Computed properties of Li2Au3H6 (C2/m)

Li2Au3H6 was derived from Li2Cu3F6 (C2/m; itself made from Li2Ag3F6 by substitution) by replacing Cu by Au, then replacing F by H.

Structure relaxed by PBE in the program VASP. Relaxed separately: the machine-learned potential SevenNet-l3i5.

Computing times, on virtual CPUs of a shared server
Method | k-points | One run
PBE (VASP) | 9×9×4 | 3.4 min on 2 CPUs
r2SCAN+D4 (VASP) | 9×9×4 | 10 min on 2 CPUs
SevenNet-l3i5 | n/a | under 1 s on 1 CPU
One run is the wall time to compute the 11-atom cell from scratch, at fixed geometry with those k-points, plus any analysis of its bands, orbitals and charges, which differs between methods.

An atom moved by 1.5 Å as the cell relaxed, so its bonds may not be those that it was built with. The cell's proportions changed by 29% as it relaxed. A machine-learned potential finds that this structure, once disturbed, distorts and gains at least 50 meV per atom. The relaxed crystal lies within 0.1 Å of the higher symmetry Fmmm. In a test of crystals so near a higher symmetry, about one in twenty had stopped over 1 meV per atom short of its minimum. The density of states is a broadened average over interpolated bands, and can be 20% or more from the value at the Fermi level itself.

The crystal is monoclinic (C2/m). Its primitive cell in POSCAR format:
Li2Au3H6
1.0
2.6977 -2.5615 -0.1088
2.6977 2.5615 -0.1088
-2.2624 0 10.0582
Li H Au
2 6 3
Direct
0.6813 0.6813 0.361
0.3187 0.3187 0.639
0.1706 0.7009 0.8723
0.7803 0.7803 0.566
0.2991 0.8294 0.1277
0.7009 0.1706 0.8723
0.2197 0.2197 0.434
0.8294 0.2991 0.1277
0 0 0
0.8623 0.8623 0.7276
0.1377 0.1377 0.2724

Property | PBE | SevenNet-l3i5
Formation energy (eV/atom) | 0.027 | 0.002
Volume per atom (Å³) | 12.52 | 12.57
Density of states within 0.4 eV of E_F (states/eV per atom) | 0.10 | n/a
Highest phonon at Γ (cm⁻¹) | n/a | 1850

It has no band gap in PBE.

At 0 K, local-orbital optB88-vdW in the program SIESTA finds it unstable, with imaginary vibration at the zone centre (down to 283i cm⁻¹). In PBE it is unstable against its elements.